Relaxed structures: In3GaP3Sb

In In3GaP3Sb, every Sb atom was replaced by As or Bi. Each began in the structure of In3GaP3Sb, and the atoms and the lattice relaxed within its symmetry.

In3GaP3As (Cm), relaxed in r2SCAN (VASP):
{"group": "Cm", "cell": {"a": 13.69, "b": 4.125, "c": 7.164, "beta": 99.89}, "sites": [["As", "2a", 0.3103, 0, 0.437], ["Ga", "2a", 0.4989, 0.5, 0.9989], ["In", "2a", 0.0046, 0.5, 0.5014], ["In", "2a", 0.2447, 0.5, 0.2361], ["In", "2a", 0.2514, 0, 0.7621], ["P", "2a", 0.0551, 0.5, 0.1677], ["P", "2a", 0.062, 0, 0.7059], ["P", "2a", 0.3231, 0.5, 0.9408]]}

In3GaP3As (Cm), relaxed in PBEsol (VASP):
{"group": "Cm", "cell": {"a": 13.64, "b": 4.112, "c": 7.136, "beta": 99.91}, "sites": [["As", "2a", 0.3104, 0, 0.4372], ["Ga", "2a", 0.4991, 0.5, 0.9991], ["In", "2a", 0.0048, 0.5, 0.5012], ["In", "2a", 0.2445, 0.5, 0.2358], ["In", "2a", 0.2512, 0, 0.7626], ["P", "2a", 0.0549, 0.5, 0.1676], ["P", "2a", 0.0619, 0, 0.7057], ["P", "2a", 0.3231, 0.5, 0.9408]]}

In3GaP3Bi (Cm), relaxed in PBEsol (VASP):
{"group": "Cm", "cell": {"a": 13.974, "b": 4.187, "c": 7.375, "beta": 99.57}, "sites": [["Bi", "2a", 0.3127, 0, 0.4393], ["Ga", "2a", 0.4965, 0.5, 0.9999], ["In", "2a", 0.0195, 0.5, 0.5068], ["In", "2a", 0.2353, 0.5, 0.2095], ["In", "2a", 0.2483, 0, 0.7793], ["P", "2a", 0.0511, 0.5, 0.163], ["P", "2a", 0.0635, 0, 0.714], ["P", "2a", 0.3231, 0.5, 0.9383]]}

In3GaP3As (Cm), held on the lattice of In3GaP3Sb, relaxed in r2SCAN (VASP):
{"group": "Cm", "cell": {"a": 13.933, "b": 4.2, "c": 7.321, "beta": 99.8}, "sites": [["As", "2a", 0.3101, 0, 0.437], ["Ga", "2a", 0.4987, 0.5, 0.998], ["In", "2a", 0.0041, 0.5, 0.5018], ["In", "2a", 0.2452, 0.5, 0.2367], ["In", "2a", 0.2517, 0, 0.7618], ["P", "2a", 0.0555, 0.5, 0.1684], ["P", "2a", 0.0621, 0, 0.7055], ["P", "2a", 0.3226, 0.5, 0.9409]]}

In3GaP3As (Cm), held on the lattice of In3GaP3Sb, relaxed in PBEsol (VASP):
{"group": "Cm", "cell": {"a": 13.874, "b": 4.183, "c": 7.282, "beta": 99.82}, "sites": [["As", "2a", 0.3102, 0, 0.4369], ["Ga", "2a", 0.4989, 0.5, 0.9985], ["In", "2a", 0.0044, 0.5, 0.5017], ["In", "2a", 0.2449, 0.5, 0.2362], ["In", "2a", 0.2515, 0, 0.762], ["P", "2a", 0.0554, 0.5, 0.1684], ["P", "2a", 0.0621, 0, 0.7054], ["P", "2a", 0.3226, 0.5, 0.9407]]}
